Ta4Cr3Pt5 (Amm2)

The starting structure is that of Ti4V3Mn5 (Amm2), with V replaced by Cr, Ti replaced by Ta, and Mn replaced by Pt.

VASP relaxed the atoms and the lattice in PBE, with PBE PAW potentials (Cr_pv, Ta_pv, Pt), a 520 eV cutoff, Gaussian smearing of 0.1 eV and 6×6×2 k-points along the computed cell's own vectors. The spins are collinear and spin–orbit coupling is left out, so no moment has an orbital part. An atom's moment is the part within a sphere round it, so the atoms' moments needn't add up to the cell's. In a test, such moments on V to Ni lay typically 0.2 to 0.4 μB from measured ordered moments. In a test, a search of spin orders like the one below ended with antiparallel spins for three in four known antiferromagnets, and with parallel ones for seven in eight ferromagnets.

Computing times, on virtual CPUs of a shared Intel Xeon server
Method | k-points | Work | Runs | Total CPU time
PBE (VASP) | 6×6×2 | 1 cell of 24 atoms, relaxed | 9 | 14 h
A total includes any relaxation, mostly from another method's geometry, and further runs for band edges, spin states, other properties or references, whose cells and meshes can differ.

The PBE formation energy is against the pure elements, each relaxed by the same method, and has no fitted corrections. In a test on known compounds, such values lay typically 0.05 eV per atom from measured enthalpies, and over 0.18 in one case of ten. It doesn't show whether the crystal is stable against other compounds.

The crystal is orthorhombic (Amm2). Its 24-atom cell in extended XYZ format, in Å:
24
Lattice="0 2.6088 4.4779 0 -2.6088 4.4779 16.0914 0 0" pbc="T T T"
Cr 5.957 0 0.137
Cr 2.089 0 0.137
Cr 4.023 0 1.475
Cr 14.002 0 0.137
Cr 10.135 0 0.137
Cr 12.069 0 1.475
Ta 5.47 0 5.949
Ta 6.564 0 2.938
Ta 1.481 0 2.938
Ta 2.575 0 5.949
Ta 13.516 0 5.949
Ta 14.61 0 2.938
Ta 9.527 0 2.938
Ta 10.621 0 5.949
Pt 4.023 1.284 3.64
Pt 4.023 -1.284 3.64
Pt 0 0 7.474
Pt 0 -1.289 5.251
Pt 0 1.289 5.251
Pt 12.069 1.284 3.64
Pt 12.069 -1.284 3.64
Pt 8.046 0 7.474
Pt 8.046 -1.289 5.251
Pt 8.046 1.289 5.251

Spin moments in μB, in the same order of atoms:
PBE: 1.48 1.48 −1.41 −1.48 −1.48 1.41 −0.12 −0.04 −0.04 −0.12 0.12 0.04 0.04 0.12 −0.02 −0.02 0.00 0.00 0.00 0.02 0.02 0.00 0.00 0.00

Property | Method and value
Net spin moment of the 24-atom cell | PBE gives 0.00 μB
Formation energy | PBE gives −0.312 eV/atom
Volume | PBE gives 15.67 Å³ per atom

In PBE the state given has antiparallel spins that cancel, and no gap or one of under 0.1 eV. Its spins started with sizes of 3 μB on Cr. The cell was doubled to hold this order. The crystal was first relaxed from a start with parallel spins, and two other patterns of signs were then tried at that geometry. The lower lay 4 meV per atom of Cr below the first state, so it was relaxed in its turn and is the one given. The first had antiparallel spins that don't cancel, with a net moment of 1.16 μB for this cell. So small a difference leaves the true order open. The relaxation kept the symmetry of the atoms and their starting spins. Any distortions of under 0.02 Å were then averaged out.